Relaxed structures: BSiPN4

One point defect at a time was put into BSiPN4: P vacancy; Si-on-P antisite; F interstitial. The perfect cell has 49 atoms. Its lattice was held, and the atoms relaxed.

BSiPN4 (R3), relaxed in r2SCAN+D4:
{"group": "R3", "cell": {"a": 4.572, "c": 13.52}, "sites": [["B", "3a", 0, 0, 0.6131], ["N", "3a", 0, 0, 0.1199], ["N", "9b", 0.0236, 0.3455, 0.2819], ["P", "3a", 0, 0, 0.2326], ["Si", "3a", 0, 0, 0.9999]]}

A neutral P vacancy in BSiPN4 (R3), 49-atom cell, spin-polarized, relaxed in r2SCAN:
{"group": "R3", "cell": {"a": 12.115, "c": 13.552}, "sites": [["B", "3a", 0, 0, 0.6081], ["B", "9b", 0.0445, 0.8143, 0.277], ["B", "9b", 0.1415, 0.4273, 0.6104], ["N", "3a", 0, 0, 0.2493], ["N", "9b", 0.007, 0.3351, 0.613], ["N", "9b", 0.0415, 0.1347, 0.6105], ["N", "9b", 0.0459, 0.8106, 0.7828], ["N", "9b", 0.0461, 0.1506, 0.9452], ["N", "9b", 0.0529, 0.1338, 0.2858], ["N", "9b", 0.1379, 0.7547, 0.9431], ["N", "9b", 0.1397, 0.7726, 0.2805], ["N", "9b", 0.1423, 0.4227, 0.1176], ["N", "9b", 0.1512, 0.7638, 0.6124], ["P", "9b", 0.0476, 0.8086, 0.8953], ["P", "9b", 0.1422, 0.4263, 0.23], ["Si", "3a", 0, 0, 0.9938], ["Si", "9b", 0.0452, 0.8078, 0.6627], ["Si", "9b", 0.1458, 0.4309, 0.9978]]}

A neutral P vacancy in BSiPN4 (R3), 49-atom cell, spin-polarized, relaxed in PBEsol:
{"group": "R3", "cell": {"a": 12.143, "c": 13.605}, "sites": [["B", "3a", 0, 0, 0.3913], ["B", "9b", 0.0473, 0.2392, 0.0561], ["B", "9b", 0.1481, 0.7111, 0.3902], ["N", "3a", 0, 0, 0.7502], ["N", "9b", 0.0019, 0.3403, 0.7206], ["N", "9b", 0.0331, 0.5602, 0.0532], ["N", "9b", 0.0499, 0.5788, 0.3902], ["N", "9b", 0.0517, 0.2424, 0.5494], ["N", "9b", 0.0542, 0.5694, 0.7202], ["N", "9b", 0.1325, 0.0526, 0.7154], ["N", "9b", 0.1346, 0.0415, 0.389], ["N", "9b", 0.1432, 0.7113, 0.8836], ["N", "9b", 0.1505, 0.0459, 0.0546], ["P", "9b", 0.0489, 0.24, 0.4368], ["P", "9b", 0.142, 0.714, 0.7711], ["Si", "3a", 0, 0, 0.0043], ["Si", "9b", 0.0479, 0.2352, 0.6692], ["Si", "9b", 0.1408, 0.7114, 0.0038]]}

A neutral P vacancy in BSiPN4 (R3), 49-atom cell, spin-polarized, relaxed in r2SCAN+D4:
{"group": "R3", "cell": {"a": 12.096, "c": 13.52}, "sites": [["B", "3a", 0, 0, 0.6079], ["B", "9b", 0.0445, 0.8143, 0.2762], ["B", "9b", 0.1415, 0.4273, 0.6111], ["N", "3a", 0, 0, 0.2481], ["N", "9b", 0.007, 0.3351, 0.6127], ["N", "9b", 0.0416, 0.1348, 0.6103], ["N", "9b", 0.0446, 0.8116, 0.7832], ["N", "9b", 0.0461, 0.1505, 0.9467], ["N", "9b", 0.0529, 0.1337, 0.2846], ["N", "9b", 0.138, 0.7547, 0.9425], ["N", "9b", 0.1398, 0.7726, 0.2802], ["N", "9b", 0.1426, 0.4232, 0.1171], ["N", "9b", 0.1512, 0.7638, 0.6135], ["P", "9b", 0.0472, 0.8089, 0.8958], ["P", "9b", 0.1423, 0.4265, 0.2297], ["Si", "3a", 0, 0, 0.9959], ["Si", "9b", 0.0449, 0.808, 0.663], ["Si", "9b", 0.146, 0.4312, 0.9972]]}

A neutral Si-on-P antisite in BSiPN4 (R3), 49-atom cell, relaxed in r2SCAN:
{"group": "R3", "cell": {"a": 12.115, "c": 13.552}, "sites": [["B", "3a", 0, 0, 0.6138], ["B", "9b", 0.0491, 0.8095, 0.2837], ["B", "9b", 0.1434, 0.4288, 0.6099], ["N", "3a", 0, 0, 0.1144], ["N", "9b", 0.0097, 0.3353, 0.6168], ["N", "9b", 0.0407, 0.1342, 0.6159], ["N", "9b", 0.0454, 0.1491, 0.9432], ["N", "9b", 0.0564, 0.808, 0.7851], ["N", "9b", 0.0578, 0.1498, 0.2853], ["N", "9b", 0.1354, 0.7532, 0.9517], ["N", "9b", 0.1415, 0.7669, 0.2839], ["N", "9b", 0.142, 0.4268, 0.1218], ["N", "9b", 0.1511, 0.7635, 0.61], ["P", "9b", 0.0499, 0.8087, 0.8977], ["P", "9b", 0.143, 0.428, 0.2343], ["Si", "3a", 0, 0, 0.2348], ["Si", "3a", 0, 0, 0.9952], ["Si", "9b", 0.0501, 0.8098, 0.6653], ["Si", "9b", 0.1419, 0.4283, 0.0014]]}

A neutral Si-on-P antisite in BSiPN4 (R3), 49-atom cell, relaxed in PBEsol:
{"group": "R3", "cell": {"a": 12.143, "c": 13.605}, "sites": [["B", "3a", 0, 0, 0.3862], ["B", "9b", 0.048, 0.2379, 0.0567], ["B", "9b", 0.1427, 0.7158, 0.383], ["N", "3a", 0, 0, 0.8855], ["N", "9b", 0.002, 0.3432, 0.7164], ["N", "9b", 0.0411, 0.5664, 0.0494], ["N", "9b", 0.0487, 0.24, 0.545], ["N", "9b", 0.049, 0.5804, 0.3816], ["N", "9b", 0.0544, 0.5698, 0.7233], ["N", "9b", 0.134, 0.0405, 0.3842], ["N", "9b", 0.1415, 0.7231, 0.8816], ["N", "9b", 0.1492, 0.0454, 0.0567], ["N", "9b", 0.1499, 0.0581, 0.7146], ["P", "9b", 0.0484, 0.2387, 0.4325], ["P", "9b", 0.1421, 0.7166, 0.7689], ["Si", "3a", 0, 0, 0.0046], ["Si", "3a", 0, 0, 0.7652], ["Si", "9b", 0.047, 0.2384, 0.6654], ["Si", "9b", 0.1433, 0.7168, 0.0014]]}

A neutral Si-on-P antisite in BSiPN4 (R3), 49-atom cell, relaxed in r2SCAN+D4:
{"group": "R3", "cell": {"a": 12.096, "c": 13.52}, "sites": [["B", "3a", 0, 0, 0.614], ["B", "9b", 0.0492, 0.8095, 0.2839], ["B", "9b", 0.1435, 0.4288, 0.6096], ["N", "3a", 0, 0, 0.1142], ["N", "9b", 0.0097, 0.3354, 0.617], ["N", "9b", 0.0407, 0.1342, 0.616], ["N", "9b", 0.0455, 0.1491, 0.9429], ["N", "9b", 0.0576, 0.8078, 0.7849], ["N", "9b", 0.0578, 0.1498, 0.2854], ["N", "9b", 0.1353, 0.7531, 0.9521], ["N", "9b", 0.1416, 0.767, 0.2842], ["N", "9b", 0.1421, 0.4268, 0.1219], ["N", "9b", 0.151, 0.7635, 0.6093], ["P", "9b", 0.0501, 0.8087, 0.8976], ["P", "9b", 0.143, 0.428, 0.2345], ["Si", "3a", 0, 0, 0.2348], ["Si", "3a", 0, 0, 0.995], ["Si", "9b", 0.0503, 0.8098, 0.6651], ["Si", "9b", 0.1419, 0.4282, 0.0015]]}

A neutral F interstitial in BSiPN4 (R3), 49-atom cell, relaxed in r2SCAN:
{"group": "R3", "cell": {"a": 12.115, "c": 13.552}, "sites": [["B", "3a", 0, 0, 0.7193], ["B", "9b", 0.0486, 0.8097, 0.4267], ["B", "9b", 0.1437, 0.4293, 0.7611], ["F", "3a", 0, 0, 0.6154], ["N", "3a", 0, 0, 0.269], ["N", "9b", 0.0094, 0.3369, 0.7618], ["N", "9b", 0.0404, 0.1364, 0.7556], ["N", "9b", 0.0462, 0.1492, 0.0966], ["N", "9b", 0.0464, 0.812, 0.9329], ["N", "9b", 0.0557, 0.1451, 0.4308], ["N", "9b", 0.1344, 0.4093, 0.2659], ["N", "9b", 0.1359, 0.7526, 0.0931], ["N", "9b", 0.142, 0.7689, 0.4289], ["N", "9b", 0.151, 0.7637, 0.7632], ["P", "3a", 0, 0, 0.382], ["P", "9b", 0.0467, 0.8096, 0.0459], ["P", "9b", 0.1402, 0.4264, 0.3786], ["Si", "3a", 0, 0, 0.1488], ["Si", "9b", 0.0478, 0.8145, 0.8118], ["Si", "9b", 0.1431, 0.4267, 0.1466]]}

A neutral F interstitial in BSiPN4 (R3), 49-atom cell, relaxed in PBEsol:
{"group": "R3", "cell": {"a": 12.143, "c": 13.605}, "sites": [["B", "3a", 0, 0, 0.2807], ["B", "9b", 0.0478, 0.2375, 0.9056], ["B", "9b", 0.143, 0.7152, 0.2399], ["F", "3a", 0, 0, 0.3844], ["N", "3a", 0, 0, 0.7311], ["N", "9b", 0.0035, 0.3429, 0.5715], ["N", "9b", 0.0395, 0.5643, 0.9045], ["N", "9b", 0.05, 0.5808, 0.2403], ["N", "9b", 0.054, 0.5696, 0.5701], ["N", "9b", 0.0586, 0.2574, 0.4008], ["N", "9b", 0.1359, 0.0401, 0.2442], ["N", "9b", 0.1452, 0.0559, 0.5693], ["N", "9b", 0.1453, 0.7131, 0.7339], ["N", "9b", 0.1493, 0.0462, 0.9034], ["P", "3a", 0, 0, 0.6181], ["P", "9b", 0.0472, 0.2402, 0.2881], ["P", "9b", 0.1429, 0.7133, 0.6209], ["Si", "3a", 0, 0, 0.8514], ["Si", "9b", 0.0497, 0.2399, 0.5201], ["Si", "9b", 0.1479, 0.7144, 0.8549]]}

A neutral F interstitial in BSiPN4 (R3), 49-atom cell, relaxed in r2SCAN+D4:
{"group": "R3", "cell": {"a": 12.096, "c": 13.52}, "sites": [["B", "3a", 0, 0, 0.7188], ["B", "9b", 0.0486, 0.8097, 0.4268], ["B", "9b", 0.1437, 0.4292, 0.7612], ["F", "3a", 0, 0, 0.6146], ["N", "3a", 0, 0, 0.2692], ["N", "9b", 0.0094, 0.3369, 0.7618], ["N", "9b", 0.0404, 0.1364, 0.7552], ["N", "9b", 0.0462, 0.1492, 0.0968], ["N", "9b", 0.0464, 0.8124, 0.9328], ["N", "9b", 0.0557, 0.1452, 0.431], ["N", "9b", 0.1343, 0.4085, 0.2659], ["N", "9b", 0.136, 0.7527, 0.0929], ["N", "9b", 0.142, 0.7689, 0.429], ["N", "9b", 0.1509, 0.7636, 0.7633], ["P", "3a", 0, 0, 0.3823], ["P", "9b", 0.0467, 0.8097, 0.0459], ["P", "9b", 0.1402, 0.4263, 0.3786], ["Si", "3a", 0, 0, 0.1489], ["Si", "9b", 0.0478, 0.8146, 0.8117], ["Si", "9b", 0.1431, 0.4266, 0.1466]]}
